Relaxed structures: Hf5Al2C3

In Hf5Al2C3, one Al atom in 6 was replaced by Zn or Cd. All runs used one cell of 30 atoms, in which the atoms and the lattice relaxed.

Hf5Al2C3 (C2/m), relaxed in PBE (VASP):
{"group": "C2/m", "cell": {"a": 5.687, "b": 3.283, "c": 17.135, "beta": 96.36}, "sites": [["Al", "4i", 0.0964, 0.5, 0.7893], ["C", "2a", 0, 0, 0], ["C", "4i", 0.1394, 0, 0.4185], ["Hf", "2d", 0, 0.5, 0.5], ["Hf", "4i", 0.1911, 0.5, 0.0734], ["Hf", "4i", 0.217, 0, 0.6506]]}

Hf5Al2C3 (C2/m), relaxed in r2SCAN (VASP):
{"group": "C2/m", "cell": {"a": 5.664, "b": 3.27, "c": 17.071, "beta": 96.36}, "sites": [["Al", "4i", 0.0965, 0.5, 0.7894], ["C", "2a", 0, 0, 0], ["C", "4i", 0.1394, 0, 0.4185], ["Hf", "2d", 0, 0.5, 0.5], ["Hf", "4i", 0.1912, 0.5, 0.0734], ["Hf", "4i", 0.2171, 0, 0.6508]]}

Zn substituting for Al in Hf5Al2C3 (C2/m), 1 in 6, relaxed in PBE (VASP):
30
Lattice="4.926 -2.8441 0.0005 4.926 2.844 0.0003 -1.6407 0.9473 17.016" pbc="T T T"
Hf 3.284 -1.896 1.243
Hf 1.642 0.948 1.242
Hf 4.926 0.948 1.242
Al 1.643 -0.949 3.584
Al 4.926 -0.949 3.583
Al 3.284 1.897 3.583
Hf 3.285 -1.897 5.946
Hf 1.643 0.948 5.946
Hf 4.926 0.947 5.946
C 0.001 -0.001 7.126
C 3.284 -0.001 7.126
C 6.569 0 7.126
Hf 1.643 -0.948 8.511
Hf 4.926 -0.948 8.512
Hf 3.284 1.896 8.512
C 3.288 -1.898 9.905
C 4.922 0.946 9.905
C 1.642 0.953 9.904
Hf 0.006 -0.003 11.079
Hf 3.278 -0.003 11.08
Hf 6.568 0.007 11.08
Al 4.927 -0.951 13.431
Zn 1.641 -0.947 13.433
Al 3.287 1.896 13.431
Hf 0.008 -0.004 15.759
Hf 3.28 -0.004 15.758
Hf 6.57 0.006 15.758
C -1.637 0.945 17.007
C 4.924 0.945 17.007
C 1.644 0.952 17.007

Cd substituting for Al in Hf5Al2C3 (C2/m), 1 in 6, relaxed in PBE (VASP):
30
Lattice="4.9315 -2.8472 0.0005 4.9315 2.8472 0.0003 -1.6424 0.9483 17.1468" pbc="T T T"
C 0.001 0 0.032
C 3.288 0 0.032
C 6.575 0 0.032
Hf 3.288 -1.898 1.281
Hf 1.644 0.949 1.288
Hf 4.932 0.949 1.288
Al 1.647 -0.951 3.623
Al 4.93 -0.951 3.624
Al 3.288 1.901 3.623
Hf 3.288 -1.898 5.985
Hf 1.645 0.948 5.984
Hf 4.933 0.949 5.985
C 0.001 0 7.163
C 3.289 0 7.164
C 6.576 -0.001 7.164
Hf 4.932 -0.949 8.546
Hf 3.288 1.898 8.545
Hf 1.644 -0.949 8.55
C 3.288 -1.898 9.942
C 1.644 0.949 9.942
C 4.932 0.949 9.942
Hf -0.007 0.004 11.109
Hf 3.295 0.004 11.11
Hf 6.575 -0.008 11.11
Al 4.933 -0.951 13.537
Cd 1.644 -0.949 13.533
Al 3.29 1.898 13.537
Hf -0.006 0.004 15.94
Hf 3.297 0.004 15.94
Hf 6.577 -0.01 15.94

Cd substituting for Al in Hf5Al2C3 (C2/m), 1 in 6, relaxed in r2SCAN (VASP):
30
Lattice="4.9116 -2.8357 0.0005 4.9115 2.8357 0.0003 -1.6358 0.9444 17.0696" pbc="T T T"
C 0.001 -0.001 0.028
C 3.275 0.001 0.028
C 6.548 -0.001 0.028
Hf 3.274 -1.89 1.275
Hf 1.637 0.945 1.281
Hf 4.912 0.945 1.281
Al 1.64 -0.947 3.605
Al 4.909 -0.947 3.605
Al 3.275 1.893 3.605
Hf 3.275 -1.891 5.955
Hf 1.638 0.944 5.954
Hf 4.913 0.945 5.954
C 0.001 -0.001 7.131
C 3.275 0 7.132
C 6.549 -0.001 7.132
Hf 1.638 -0.946 8.513
Hf 4.912 -0.946 8.509
Hf 3.275 1.89 8.509
C 3.275 -1.891 9.903
C 1.637 0.945 9.902
C 4.912 0.945 9.903
Hf -0.006 0.004 11.068
Hf 3.281 0.004 11.068
Hf 6.549 -0.007 11.069
Cd 1.637 -0.945 13.473
Al 4.913 -0.947 13.478
Al 3.276 1.89 13.477
Hf -0.005 0.003 15.862
Hf 3.283 0.003 15.862
Hf 6.551 -0.009 15.862
